Relaxed structures: InAl3O6

In InAl3O6, every O atom was replaced by S or Se. Each began in the structure of InAl3O6, and the atoms and the lattice relaxed within its symmetry.

InAl3S6 (Cm), relaxed in PBEsol (VASP):
{"group": "Cm", "cell": {"a": 15.695, "b": 3.676, "c": 7.066, "beta": 102.67}, "sites": [["Al", "2a", 0.0854, 0, 0.7961], ["Al", "2a", 0.342, 0, 0.6847], ["Al", "2a", 0.4069, 0.5, 0.1972], ["In", "2a", 0.1574, 0.5, 0.3107], ["S", "2a", 0.0007, 0.5, 0.7556], ["S", "2a", 0.1757, 0, 0.5797], ["S", "2a", 0.1819, 0, 0.083], ["S", "2a", 0.3275, 0.5, 0.8899], ["S", "2a", 0.3329, 0.5, 0.4462], ["S", "2a", 0.4896, 0, 0.2569]]}

InAl3Se6 (Cm), relaxed in PBEsol (VASP):
{"group": "Cm", "cell": {"a": 16.594, "b": 3.853, "c": 7.438, "beta": 101.76}, "sites": [["Al", "2a", 0.0917, 0, 0.7949], ["Al", "2a", 0.1548, 0.5, 0.3015], ["Al", "2a", 0.4163, 0.5, 0.1878], ["In", "2a", 0.3437, 0, 0.6681], ["Se", "2a", 0.0081, 0.5, 0.8011], ["Se", "2a", 0.1667, 0, 0.5462], ["Se", "2a", 0.1779, 0, 0.0993], ["Se", "2a", 0.3193, 0.5, 0.9029], ["Se", "2a", 0.3222, 0.5, 0.4051], ["Se", "2a", 0.4994, 0, 0.293]]}
